Relaxed structures: Sr2CaIn2As4

In Sr2CaIn2As4, every In atom was replaced by Ga or Tl. Each began in the structure of Sr2CaIn2As4, and the atoms and the lattice relaxed within its symmetry.

Sr2CaIn2As4 (C2/m), relaxed in r2SCAN (VASP):
{"group": "C2/m", "cell": {"a": 16.197, "b": 4.241, "c": 7.559, "beta": 107.96}, "sites": [["As", "4i", 0.0213, 0.5, 0.7309], ["As", "4i", 0.2171, 0, 0.2234], ["Ca", "2a", 0, 0, 0], ["In", "4i", 0.1669, 0.5, 0.9978], ["Sr", "4i", 0.1216, 0, 0.5465]]}

Sr2CaGa2As4 (C2/m), relaxed in PBEsol (GPAW):
{"group": "C2/m", "cell": {"a": 15.406, "b": 4.161, "c": 7.293, "beta": 108.58}, "sites": [["As", "4i", 0.0197, 0.5, 0.7253], ["As", "4i", 0.2125, 0, 0.2003], ["Ca", "2a", 0, 0, 0], ["Ga", "4i", 0.167, 0.5, 0.9865], ["Sr", "4i", 0.1282, 0, 0.5532]]}

Sr2CaTl2As4 (C2/m), unstable to distortion according to a learned potential, relaxed in PBEsol (GPAW):
{"group": "C2/m", "cell": {"a": 16.063, "b": 4.41, "c": 7.087, "beta": 106.85}, "sites": [["As", "4i", 0.0094, 0.5, 0.6967], ["As", "4i", 0.2197, 0, 0.2419], ["Ca", "2a", 0, 0, 0], ["Sr", "4i", 0.1305, 0, 0.5729], ["Tl", "4i", 0.1603, 0.5, 0.0129]]}

Sr2CaGa2As4 (C2/m), held on the lattice of Sr2CaIn2As4, relaxed in r2SCAN (VASP):
{"group": "C2/m", "cell": {"a": 16.193, "b": 4.245, "c": 7.554, "beta": 107.95}, "sites": [["As", "4i", 0.0286, 0.5, 0.7373], ["As", "4i", 0.2122, 0, 0.1908], ["Ca", "2a", 0, 0, 0], ["Ga", "4i", 0.1682, 0.5, 0.9822], ["Sr", "4i", 0.1248, 0, 0.5505]]}

Sr2CaGa2As4 (C2/m), held on the lattice of Sr2CaIn2As4, relaxed in PBEsol (GPAW):
{"group": "C2/m", "cell": {"a": 15.953, "b": 4.23, "c": 7.399, "beta": 107.56}, "sites": [["As", "4i", 0.0254, 0.5, 0.7295], ["As", "4i", 0.2119, 0, 0.1959], ["Ca", "2a", 0, 0, 0], ["Ga", "4i", 0.168, 0.5, 0.985], ["Sr", "4i", 0.1272, 0, 0.5524]]}
